Relaxed structures: AlCl3

The crystal structure of AlCl3 was changed from R-3c to P321 or Pm-3m. The composition was held, and the atoms and the lattice relaxed within each structure's symmetry.

AlCl3 (P321), unstable to distortion according to a learned potential, relaxed in PBE (Quantum ESPRESSO):
{"group": "P321", "cell": {"a": 6.062, "c": 8.38}, "sites": [["Al", "1a", 0, 0, 0], ["Al", "2d", "1/3", "2/3", 0.6599], ["Cl", "3f", 0, 0.3629, 0.5], ["Cl", "6g", 0.0382, 0.7096, 0.8201]]}

AlCl3 (Pm-3m), unstable to distortion according to a learned potential, relaxed in PBE (Quantum ESPRESSO):
{"group": "Pm-3m", "cell": {"a": 4.693}, "sites": [["Al", "1a", 0, 0, 0], ["Cl", "3d", 0, 0, 0.5]]}
